Monoclinic LaFe2Ir2As12 from first principles

LaFe2Ir2As12 was built from LaMn2Ir2As12 (C2/m; itself made from LaOs4As12 by substitution) by replacing Mn by Fe.

Method
We optimised the atoms and lattice with plane-wave PBE, keeping the symmetry. For comparison we relaxed it with the machine-learned potential PET-OMat-S.

Computing times, on virtual CPUs of a shared Intel Xeon (Granite Rapids) server
Method | k-points | One run
PBE | 6×6×6 | 2.1 min on 6 CPUs
r2SCAN | 6×6×6 | 4.1 min on 2 CPUs
PET-OMat-S | n/a | under 1 s on 1 CPU
One run is the wall time to compute the 17-atom cell from scratch, at fixed geometry with those k-points, plus any analysis of its bands, orbitals and charges, which differs between methods.

The density of states is a broadened average over interpolated bands, and can be 20% or more from the value at the Fermi level itself. The properties listed below are for a state with no moment on Fe.

Structure
The crystal is monoclinic, C2/m (No. 12), with a = 12.029 Å, b = 8.500 Å, c = 8.513 Å, β = 134.9°. Its sites are Fe 4f (1/4, 1/4, 1/2); As 8j (0.0083, 0.345, 0.159), 8j (0.3448, 0.151, 0.354), 4i (0.1563, 0, 0.494), 4i (0.1445, 0, 0.792); La 2a (0, 0, 0); Ir 4e (1/4, 1/4, 0).

Stability
At 0 K, PET-OMat-S finds no imaginary vibration at the zone centre.

Properties
Property | PBE | PET-OMat-S
Formation energy (eV/atom) | −0.463 | −0.469
Volume per atom (Å³) | 18.12 | 18.12
Bulk modulus (GPa) | n/a | 120
Density of states within 0.4 eV of E_F (states/eV per atom) | 0.29 | n/a

It has no band gap in PBE, and the states at the Fermi level are mainly As p and Fe d.